Relaxed structures: In2CoNiSb2

In In2CoNiSb2, every Sb atom was replaced by Sn or Bi. Each began in the structure of In2CoNiSb2, and the atoms and the lattice relaxed within its symmetry.

In2CoNiSb2 (R3m), relaxed in PBEsol (VASP):
{"group": "R3m", "cell": {"a": 4.344, "c": 21.289}, "sites": [["Co", "3a", 0, 0, 0.9999], ["In", "3a", 0, 0, 0.1238], ["In", "3a", 0, 0, 0.6262], ["Ni", "3a", 0, 0, 0.5], ["Sb", "3a", 0, 0, 0.3736], ["Sb", "3a", 0, 0, 0.8765]]}

In2CoNiSb2 (R3m), relaxed in BEEF-vdW (VASP):
{"group": "R3m", "cell": {"a": 4.444, "c": 21.767}, "sites": [["Co", "3a", 0, 0, 0.9997], ["In", "3a", 0, 0, 0.1238], ["In", "3a", 0, 0, 0.6263], ["Ni", "3a", 0, 0, 0.5001], ["Sb", "3a", 0, 0, 0.3735], ["Sb", "3a", 0, 0, 0.8766]]}

In2CoNiSn2 (R3m), relaxed in PBEsol (VASP):
{"group": "R3m", "cell": {"a": 4.324, "c": 21.216}, "sites": [["Co", "3a", 0, 0, 0.9999], ["In", "3a", 0, 0, 0.3743], ["In", "3a", 0, 0, 0.8758], ["Ni", "3a", 0, 0, 0.5], ["Sn", "3a", 0, 0, 0.1238], ["Sn", "3a", 0, 0, 0.6262]]}

In2CoNiSn2 (R3m), relaxed in BEEF-vdW (VASP):
{"group": "R3m", "cell": {"a": 4.43, "c": 21.729}, "sites": [["Co", "3a", 0, 0, 0.9999], ["In", "3a", 0, 0, 0.3741], ["In", "3a", 0, 0, 0.8759], ["Ni", "3a", 0, 0, 0.5001], ["Sn", "3a", 0, 0, 0.1236], ["Sn", "3a", 0, 0, 0.6264]]}

In2CoNiBi2 (R3m), relaxed in r2SCAN (VASP):
{"group": "R3m", "cell": {"a": 4.489, "c": 21.984}, "sites": [["Bi", "3a", 0, 0, 0.3739], ["Bi", "3a", 0, 0, 0.8761], ["Co", "3a", 0, 0, 0.9999], ["In", "3a", 0, 0, 0.1238], ["In", "3a", 0, 0, 0.6263], ["Ni", "3a", 0, 0, 0.4999]]}

In2CoNiBi2 (R3m), relaxed in PBEsol (VASP):
{"group": "R3m", "cell": {"a": 4.46, "c": 21.843}, "sites": [["Bi", "3a", 0, 0, 0.3738], ["Bi", "3a", 0, 0, 0.8762], ["Co", "3a", 0, 0, 0.9999], ["In", "3a", 0, 0, 0.1239], ["In", "3a", 0, 0, 0.6263], ["Ni", "3a", 0, 0, 0.4999]]}

In2CoNiBi2 (R3m), relaxed in BEEF-vdW (VASP):
{"group": "R3m", "cell": {"a": 4.58, "c": 22.442}, "sites": [["Bi", "3a", 0, 0, 0.1236], ["Bi", "3a", 0, 0, 0.6263], ["Co", "3a", 0, 0, 0.0003], ["In", "3a", 0, 0, 0.3736], ["In", "3a", 0, 0, 0.8762], ["Ni", "3a", 0, 0, 0.4999]]}

In2CoNiBi2 (R3m), held on the lattice of In2CoNiSb2, relaxed in r2SCAN (VASP):
{"group": "R3m", "cell": {"a": 4.368, "c": 21.414}, "sites": [["Bi", "3a", 0, 0, 0.124], ["Bi", "3a", 0, 0, 0.626], ["Co", "3a", 0, 0, 0], ["In", "3a", 0, 0, 0.3739], ["In", "3a", 0, 0, 0.876], ["Ni", "3a", 0, 0, 0.5002]]}

In2CoNiBi2 (R3m), held on the lattice of In2CoNiSb2, relaxed in PBEsol (VASP):
{"group": "R3m", "cell": {"a": 4.343, "c": 21.29}, "sites": [["Bi", "3a", 0, 0, 0.374], ["Bi", "3a", 0, 0, 0.876], ["Co", "3a", 0, 0, 0], ["In", "3a", 0, 0, 0.124], ["In", "3a", 0, 0, 0.6261], ["Ni", "3a", 0, 0, 0.4998]]}

In2CoNiBi2 (R3m), held on the lattice of In2CoNiSb2, relaxed in BEEF-vdW (VASP):
{"group": "R3m", "cell": {"a": 4.444, "c": 21.764}, "sites": [["Bi", "3a", 0, 0, 0.1239], ["Bi", "3a", 0, 0, 0.6261], ["Co", "3a", 0, 0, 0], ["In", "3a", 0, 0, 0.3738], ["In", "3a", 0, 0, 0.876], ["Ni", "3a", 0, 0, 0.5001]]}
